Pb2BiSb3O6S6 (P1)

Pb2BiSb3O6S6 was built from PbSb2O3S3 (Cm; itself made from PbSb2O6 by substitution) by replacing 25% of the Sb by Bi in an ordered pattern.

How was it computed?
The geometry is from r2SCAN (our DFT code, 500 eV cutoff). Single-point runs followed with the hybrid HSE06@PBE (GPAW).

Computing times, on virtual CPUs of a shared Intel Xeon (Granite Rapids) server
Method | k-points | One run
r2SCAN (our DFT code) | 4×3×3 | 3.1 min on 2 CPUs
r2SCAN (VASP) | 4×3×3 | not given
LAK (VASP) | 4×3×3 | not given
HSE06@PBE (GPAW) | 3×2×2 | not given
One run is the wall time to compute the 18-atom cell from scratch, at fixed geometry with those k-points, plus any analysis of its bands, orbitals and charges, which differs between methods.

Spin-orbit coupling is left out of the properties listed below, though the crystal holds Bi and Pb. The formation energy's elemental references include the S8 molecule.

Where are the atoms?
The crystal is triclinic, P1 (No. 1), with a = 5.967 Å, b = 8.121 Å, c = 8.295 Å, α = 75.3°, β = 69.6°, γ = 70.4°. Its sites are O (0.320, 0.319, 0.341), (0.823, 0.828, 0.819), (0.155, 0.853, 0.465), (0.674, 0.353, 0.960), (0.150, 0.465, 0.842), (0.655, 0.962, 0.359); S (0.805, 0.570, 0.196), (0.324, 0.050, 0.706), (0.827, 0.204, 0.551), (0.333, 0.716, 0.048), (0.301, 0.088, 0.110), (0.791, 0.604, 0.599); Bi (0.276, 0.416, 0.079); Sb (0.781, 0.916, 0.574), (0.284, 0.071, 0.421), (0.787, 0.576, 0.906); Pb (0.858, 0.005, 0.008), (0.354, 0.504, 0.518).

What is known of its stability?
At 0 K, PBEsol in our DFT code finds no imaginary vibration at the zone centre.

What does the calculation predict?
Property | Method and value
Band gap (eV) | r2SCAN gives 0.84, HSE06@PBE gives 1.33
Formation energy (eV/atom) | r2SCAN gives −0.758
Volume per atom (Å³) | r2SCAN gives 19.48

In r2SCAN the gap is indirect; the valence edge is mainly S p; the conduction edge is mainly S p, O p and Bi s. The machine-learned potential MACE-MPA-0 disagrees on the volume per atom, giving 21.11 Å³. PBEsol in our DFT code disagrees on the band gap, giving 0.45 eV.